Relaxed structures: ZrTi2SnTe8

One point defect at a time was put into ZrTi2SnTe8: Te-on-Ti antisite; Te vacancy (next to 2 Ti and 1 Zr); Ti-on-Te antisite (next to 2 Ti and 1 Zr). The perfect cell has 24 atoms. Its lattice was held, and the atoms relaxed.

A neutral Te-on-Ti antisite in ZrTi2SnTe8 (P2/m), 24-atom cell, relaxed in PBE+D3(BJ):
24
Lattice="-6.7409 0 -6.3586 6.8069 0 -6.3973 0.033 -7.8015 -6.3779" pbc="T T T"
Te -2.043 -5.807 -14.567
Te 1.12 -3.876 -14.553
Te 1.11 -7.602 -14.446
Sn -3.394 -7.771 -12.752
Sn 3.526 -7.771 -12.759
Ti 0.066 -5.658 -12.756
Zr 3.335 -3.976 -12.769
Ti 0.066 -2.029 -12.756
Zr -3.203 -3.976 -12.743
Te -0.978 -7.602 -11.066
Te -0.836 -0.049 -11.059
Te -0.988 -3.876 -10.958
Te 2.216 -2.014 -11.006
Te 2.175 -5.807 -10.944
Te -4.588 -5.73 -10.935
Te -2.087 -5.73 -8.179
Te 1.268 -4.095 -8.16
Te -2.325 -2.048 -8.2
Te 4.657 -2.014 -8.147
Ti 0.033 -5.829 -6.378
Te 0.033 -1.965 -6.378
Te -1.202 -4.095 -4.596
Te 2.391 -2.048 -4.556
Te 0.902 -0.049 -1.697

A neutral Te vacancy (next to 2 Ti and 1 Zr) in ZrTi2SnTe8 (P2/m), 24-atom cell, relaxed in PBE+D3(BJ):
23
Lattice="-6.7409 0 -6.3586 6.8069 0 -6.3973 0.033 -7.8015 -6.3779" pbc="T T T"
Te 1.137 -3.901 -14.467
Te -1.977 -5.716 -14.248
Ti 0.367 -6.072 -12.933
Ti 0.367 -1.73 -12.933
Sn 3.454 -7.766 -12.7
Te -0.83 -7.742 -11.09
Te -0.83 -0.059 -11.09
Te -4.582 -5.733 -10.993
Te 2.191 -5.714 -10.956
Te 2.191 -2.088 -10.956
Te 1.061 -7.635 -8.165
Te -2.138 -5.789 -8.156
Te 0.896 -3.901 -8.224
Te -2.138 -2.012 -8.156
Te 1.061 -0.166 -8.165
Te 4.764 -2.086 -7.89
Zr 3.023 -3.901 -6.542
Zr -3.338 -3.901 -6.401
Ti -0.087 -5.791 -6.315
Ti -0.087 -2.011 -6.315
Sn -3.353 -0.036 -6.303
Te -1.127 -3.901 -4.583
Te 2.159 -2.068 -4.634

A neutral Ti-on-Te antisite (next to 2 Ti and 1 Zr) in ZrTi2SnTe8 (P2/m), 24-atom cell, relaxed in PBE+D3(BJ):
24
Lattice="-6.7409 0 -6.3586 6.8069 0 -6.3973 0.033 -7.8015 -6.3779" pbc="T T T"
Te -1.009 -7.766 -17.579
Te 0.849 -7.749 -14.588
Te 1.079 -3.816 -14.59
Te -2.255 -5.839 -14.412
Ti 0.08 -1.752 -12.999
Ti 0.103 -5.808 -12.917
Zr -2.818 -3.945 -12.353
Te 2.209 -5.539 -11.169
Te -4.532 -5.952 -11.121
Te -0.882 -7.48 -10.97
Te 1.596 -2.333 -10.837
Ti -0.14 -4.626 -9.863
Te -1.806 -2.388 -8.74
Te 1.009 -7.636 -8.216
Te -2.214 -5.612 -8.18
Te 4.596 -2.134 -8.129
Te 1.359 -3.817 -7.664
Zr -3.432 -3.417 -6.527
Sn 3.24 -0.124 -6.493
Ti -0.124 -5.797 -6.4
Ti -0.184 -1.811 -6.419
Sn -3.322 -0.22 -6.372
Te -1.208 -3.769 -4.748
Te 2.047 -2.091 -4.733
